Relaxed structures: CsMg2Cd2As3

In CsMg2Cd2As3, every As atom was replaced by P or Bi. Each began in the structure of CsMg2Cd2As3, and the atoms and the lattice relaxed within its symmetry.

CsMg2Cd2As3 (P4mm), relaxed in r2SCAN (VASP):
{"group": "P4mm", "cell": {"a": 4.505, "c": 10.84}, "sites": [["As", "1a", 0, 0, 0.4857], ["As", "1b", 0.5, 0.5, 0.2168], ["As", "1b", 0.5, 0.5, 0.7928], ["Cd", "2c", 0, 0.5, 0.6555], ["Cs", "1a", 0, 0, 0.001], ["Mg", "2c", 0, 0.5, 0.3391]]}

CsMg2Cd2As3 (P4mm), relaxed in SCAN (VASP):
{"group": "P4mm", "cell": {"a": 4.485, "c": 10.847}, "sites": [["As", "1a", 0, 0, 0.486], ["As", "1b", 0.5, 0.5, 0.2171], ["As", "1b", 0.5, 0.5, 0.7921], ["Cd", "2c", 0, 0.5, 0.6546], ["Cs", "1a", 0, 0, 0.0013], ["Mg", "2c", 0, 0.5, 0.3399]]}

CsMg2Cd2P3 (P4mm), relaxed in PBEsol (VASP):
{"group": "P4mm", "cell": {"a": 4.373, "c": 10.384}, "sites": [["Cd", "2c", 0, 0.5, 0.6564], ["Cs", "1a", 0, 0, 0.9994], ["Mg", "2c", 0, 0.5, 0.3388], ["P", "1a", 0, 0, 0.487], ["P", "1b", 0.5, 0.5, 0.2167], ["P", "1b", 0.5, 0.5, 0.7921]]}

CsMg2Cd2P3 (P4mm), relaxed in SCAN (VASP):
{"group": "P4mm", "cell": {"a": 4.395, "c": 10.586}, "sites": [["Cd", "2c", 0, 0.5, 0.6537], ["Cs", "1a", 0, 0, 0.0009], ["Mg", "2c", 0, 0.5, 0.3409], ["P", "1a", 0, 0, 0.4849], ["P", "1b", 0.5, 0.5, 0.2243], ["P", "1b", 0.5, 0.5, 0.7861]]}

CsMg2Cd2Bi3 (P4mm), relaxed in PBEsol (VASP):
{"group": "P4mm", "cell": {"a": 4.823, "c": 11.214}, "sites": [["Bi", "1a", 0, 0, 0.4928], ["Bi", "1b", 0.5, 0.5, 0.1868], ["Bi", "1b", 0.5, 0.5, 0.8151], ["Cd", "2c", 0, 0.5, 0.6642], ["Cs", "1a", 0, 0, 0.997], ["Mg", "2c", 0, 0.5, 0.3326]]}

CsMg2Cd2P3 (P4mm), held on the lattice of CsMg2Cd2As3, relaxed in r2SCAN (VASP):
{"group": "P4mm", "cell": {"a": 4.505, "c": 10.841}, "sites": [["Cd", "2c", 0, 0.5, 0.6504], ["Cs", "1a", 0, 0, 0.0017], ["Mg", "2c", 0, 0.5, 0.3441], ["P", "1a", 0, 0, 0.485], ["P", "1b", 0.5, 0.5, 0.2335], ["P", "1b", 0.5, 0.5, 0.7763]]}

CsMg2Cd2P3 (P4mm), held on the lattice of CsMg2Cd2As3, relaxed in PBEsol (VASP):
{"group": "P4mm", "cell": {"a": 4.476, "c": 10.613}, "sites": [["Cd", "2c", 0, 0.5, 0.6525], ["Cs", "1a", 0, 0, 0.0003], ["Mg", "2c", 0, 0.5, 0.3425], ["P", "1a", 0, 0, 0.487], ["P", "1b", 0.5, 0.5, 0.2266], ["P", "1b", 0.5, 0.5, 0.7814]]}
